Relaxed structures: C48H20Cl4

In C48H20Cl4, every Cl atom was replaced by Br or I. Each began in the structure of C48H20Cl4, and the atoms and the lattice relaxed within its symmetry.

C48H20I4 (P-1), relaxed in r2SCAN+D3(BJ) (GPAW):
{"group": "P-1", "cell": {"a": 4.037, "b": 14.334, "c": 15.837, "alpha": 63.31, "beta": 89.23, "gamma": 82.88}, "sites": [["C", "2i", 0.0023, 0.7458, 0.7132], ["C", "2i", 0.0213, 0.1661, 0.3753], ["C", "2i", 0.0278, 0.7045, 0.0862], ["C", "2i", 0.1162, 0.8222, 0.5494], ["C", "2i", 0.1211, 0.7272, 0.1575], ["C", "2i", 0.1253, 0.6043, 0.093], ["C", "2i", 0.1663, 0.6503, 0.726], ["C", "2i", 0.2813, 0.725, 0.5587], ["C", "2i", 0.301, 0.5277, 0.1727], ["C", "2i", 0.3068, 0.6508, 0.2394], ["C", "2i", 0.3135, 0.6374, 0.6502], ["C", "2i", 0.3838, 0.7089, 0.4785], ["C", "2i", 0.3864, 0.6721, 0.3167], ["C", "2i", 0.3897, 0.0347, 0.7082], ["C", "2i", 0.391, 0.547, 0.2487], ["C", "2i", 0.4138, 0.0513, 0.7882], ["C", "2i", 0.424, 0.7755, 0.3058], ["C", "2i", 0.4332, 0.793, 0.3873], ["C", "2i", 0.4367, 0.6055, 0.4892], ["C", "2i", 0.4452, 0.587, 0.4074], ["C", "2i", 0.4682, 0.5359, 0.6622], ["C", "2i", 0.4718, 0.1114, 0.6227], ["C", "2i", 0.4872, 0.5183, 0.5819], ["C", "2i", 0.4947, 0.8568, 0.2179], ["H", "2i", 0.0351, 0.8038, 0.1531], ["H", "2i", 0.0514, 0.5857, 0.0373], ["H", "2i", 0.0797, 0.8885, 0.4799], ["H", "2i", 0.1303, 0.2367, 0.9734], ["H", "2i", 0.1561, 0.0913, 0.3853], ["H", "2i", 0.1688, 0.5828, 0.794], ["H", "2i", 0.301, 0.9644, 0.7129], ["H", "2i", 0.3528, 0.4491, 0.179], ["H", "2i", 0.4411, 0.1008, 0.56], ["H", "2i", 0.4971, 0.8442, 0.1557], ["I", "2i", 0.2259, 0.2423, 0.1714], ["I", "2i", 0.2776, 0.9374, 0.9191]]}

C48H20I4 (P-1), relaxed in LDA (CP2K):
{"group": "P-1", "cell": {"a": 4.041, "b": 14.271, "c": 15.723, "alpha": 63.82, "beta": 84.84, "gamma": 82.68}, "sites": [["C", "2i", 0.0136, 0.5426, 0.6257], ["C", "2i", 0.0145, 0.4569, 0.2856], ["C", "2i", 0.0196, 0.8011, 0.9109], ["C", "2i", 0.1131, 0.7069, 0.9046], ["C", "2i", 0.1163, 0.8934, 0.8399], ["C", "2i", 0.1214, 0.3709, 0.4501], ["C", "2i", 0.1798, 0.3738, 0.2729], ["C", "2i", 0.2881, 0.7074, 0.8255], ["C", "2i", 0.2885, 0.2831, 0.4409], ["C", "2i", 0.3028, 0.8959, 0.7592], ["C", "2i", 0.3239, 0.2857, 0.3493], ["C", "2i", 0.3826, 0.8008, 0.7502], ["C", "2i", 0.3865, 0.9925, 0.6827], ["C", "2i", 0.3894, 0.188, 0.5213], ["C", "2i", 0.3989, 0.739, 0.2905], ["C", "2i", 0.4238, 0.0848, 0.6939], ["C", "2i", 0.4249, 0.8342, 0.2108], ["C", "2i", 0.4358, 0.1824, 0.6125], ["C", "2i", 0.4409, 0.0949, 0.5106], ["C", "2i", 0.4459, 0.9962, 0.5922], ["C", "2i", 0.4723, 0.7318, 0.3769], ["C", "2i", 0.4761, 0.1955, 0.3379], ["C", "2i", 0.4891, 0.0796, 0.7823], ["C", "2i", 0.4911, 0.0988, 0.4183], ["H", "2i", 0.0295, 0.9674, 0.843], ["H", "2i", 0.0361, 0.6336, 0.9609], ["H", "2i", 0.0818, 0.3676, 0.5208], ["H", "2i", 0.1422, 0.1978, 0.0299], ["H", "2i", 0.1513, 0.4767, 0.6164], ["H", "2i", 0.1839, 0.3728, 0.2042], ["H", "2i", 0.3147, 0.6726, 0.2844], ["H", "2i", 0.3381, 0.6341, 0.8187], ["H", "2i", 0.4376, 0.6594, 0.4404], ["H", "2i", 0.49, 0.0048, 0.8451], ["I", "2i", 0.2216, 0.4166, 0.8297], ["I", "2i", 0.2952, 0.8487, 0.0783]]}
